Relaxed structures: MgFeRhPt

Films of MgFeRhPt with (110) faces were cut to different thicknesses. Each has the bulk's composition, and bare surfaces. The in-plane lattice was held at the bulk's, and all atoms relaxed.

The (110) surface of MgFeRhPt (F-43m), 4.3 Å film, spin-polarized, relaxed in r2SCAN:
8
Lattice="6.1134 0 0 0 4.3228 0 0 0 15.1473" pbc="T T F"
Mg 3.045 2.161 6.137
Pt 1.41 0 6.641
Fe 0.013 2.161 6.628
Rh 4.702 0 6.659
Fe 3.069 0 8.519
Rh 1.646 2.161 8.488
Pt 4.467 2.161 8.507
Mg 6.102 0 9.01

The (110) surface of MgFeRhPt (F-43m), 4.3 Å film, spin-polarized, relaxed in PBEsol:
8
Lattice="6.0733 0 0 0 4.2944 0 0 0 15.1473" pbc="T T F"
Mg 3.031 2.147 6.107
Fe 0.006 2.147 6.65
Pt 1.384 0 6.652
Rh 4.69 0 6.689
Fe 3.043 0 8.497
Rh 1.653 2.147 8.459
Pt 4.42 2.147 8.495
Mg 6.067 0 9.041

The (110) surface of MgFeRhPt (F-43m), 6.4 Å film, spin-polarized, relaxed in r2SCAN:
12
Lattice="6.1134 0 0 0 4.3228 0 0 0 17.2947" pbc="T T F"
Mg 3.05 2.161 6.169
Pt 1.487 0 6.599
Rh 4.619 0 6.619
Fe 0.005 2.161 6.589
Fe 3.07 0 8.647
Mg 6.111 0 8.647
Rh 1.613 2.161 8.647
Pt 4.507 2.161 8.647
Pt 1.487 0 10.696
Rh 4.619 0 10.676
Fe 0.005 2.161 10.706
Mg 3.05 2.161 11.125

The (110) surface of MgFeRhPt (F-43m), 6.4 Å film, spin-polarized, relaxed in PBEsol:
12
Lattice="6.0733 0 0 0 4.2944 0 0 0 17.2947" pbc="T T F"
Mg 3.032 2.147 6.146
Pt 1.471 0 6.607
Rh 4.595 0 6.638
Fe 0.004 2.147 6.629
Mg 0.001 0 8.647
Fe 3.047 0 8.647
Rh 1.62 2.147 8.647
Pt 4.457 2.147 8.647
Pt 1.471 0 10.688
Rh 4.595 0 10.657
Fe 0.004 2.147 10.666
Mg 3.032 2.147 11.149

The (110) surface of MgFeRhPt (F-43m), 8.6 Å film, spin-polarized, relaxed in r2SCAN:
16
Lattice="6.1134 0 0 0 4.3228 0 0 0 19.442" pbc="T T F"
Mg 3.039 2.161 6.168
Fe 0.024 2.161 6.525
Pt 1.457 0 6.615
Rh 4.632 0 6.627
Fe 3.069 0 8.611
Rh 1.558 2.161 8.603
Pt 4.562 2.161 8.593
Mg 0 0 8.72
Mg 3.057 2.161 10.722
Pt 1.505 0 10.849
Rh 4.614 0 10.839
Fe 0.012 2.161 10.831
Rh 1.575 2.161 12.815
Pt 4.514 2.161 12.827
Fe 3.081 0 12.917
Mg 6.095 0 13.274

The (110) surface of MgFeRhPt (F-43m), 8.6 Å film, spin-polarized, relaxed in PBEsol:
16
Lattice="6.0733 0 0 0 4.2944 0 0 0 19.442" pbc="T T F"
Mg 3.03 2.147 6.144
Fe 0.012 2.147 6.54
Pt 1.441 0 6.635
Rh 4.614 0 6.663
Fe 3.045 0 8.628
Rh 1.552 2.147 8.579
Pt 4.525 2.147 8.577
Mg 0 0 8.75
Mg 3.037 2.147 10.692
Fe 0.008 2.147 10.814
Pt 1.488 0 10.865
Rh 4.589 0 10.863
Rh 1.577 2.147 12.779
Pt 4.478 2.147 12.807
Fe 3.049 0 12.902
Mg 6.067 0 13.298
